Relaxed structures: Mg2Zn3O5

The amount of Al in Mg2Zn3O5 was varied, by putting it in place of one Zn atom (site 2 of 3) in cells of 30 and 20 atoms. In each cell the atoms and the lattice relaxed.

Al substituting for Zn (site 2 of 3) in Mg2Zn3O5 (Cm), 11.1% Al, relaxed in PBEsol (VASP):
30
Lattice="5.3358 -4.8565 -0.0123 5.3358 4.8565 -0.0123 -3.8964 0 6.8717" pbc="T T T"
O 7.259 1.619 0.339
O 7.337 -1.769 0.4
O 2.001 0.15 0.412
Zn 2.422 -1.62 1.383
Zn 7.758 0.001 1.371
Al 2.414 1.619 1.371
O 4.371 -1.609 1.711
O -0.965 -0.01 1.724
O 4.181 1.619 1.711
Mg 4.837 -3.238 2.703
Mg 4.816 0.002 2.729
Mg 4.816 3.236 2.729
O 1.509 1.619 2.925
O 1.416 -1.624 3.075
O 6.751 0.005 3.062
Zn 1.966 -3.238 4.113
Zn 1.951 -0.016 4.107
Zn 1.951 3.254 4.107
O 3.924 -3.238 4.445
O 3.886 0 4.469
O 3.886 3.238 4.469
Mg 4.347 -1.622 5.482
Mg -0.988 0.003 5.494
Mg 4.342 1.619 5.495
O 0.959 -3.238 5.825
O 0.962 -0.003 5.825
O 0.962 3.241 5.825
Zn 1.436 -4.849 6.859
Zn 1.436 -1.626 6.859
Zn 1.426 1.619 6.854

Al substituting for Zn (site 2 of 3) in Mg2Zn3O5 (Cm), 16.7% Al, relaxed in PBEsol (VASP):
20
Lattice="-5.3297 1.6137 0.0087 0.0054 6.4728 -0.0031 -1.4431 -1.6161 -6.8721" pbc="T T T"
Zn -1.442 -1.608 -6.862
O -4.767 0.143 -6.445
O -4.787 3.091 -6.445
Al -4.362 1.616 -5.487
Zn -4.35 4.857 -5.48
O -2.592 1.616 -5.146
O -2.409 4.864 -5.142
Mg -1.951 0.001 -4.129
Mg -1.961 3.243 -4.142
O -5.28 1.624 -3.942
O -5.357 4.841 -3.794
Zn -4.809 6.454 -2.757
Zn -4.813 3.244 -2.743
O -2.876 3.235 -2.401
O -2.86 6.472 -2.382
Mg -2.432 1.627 -1.365
Mg -2.411 4.844 -1.364
O -0.486 1.609 -1.046
O -0.45 4.859 -1.031
Zn -0.009 3.224 -0.012
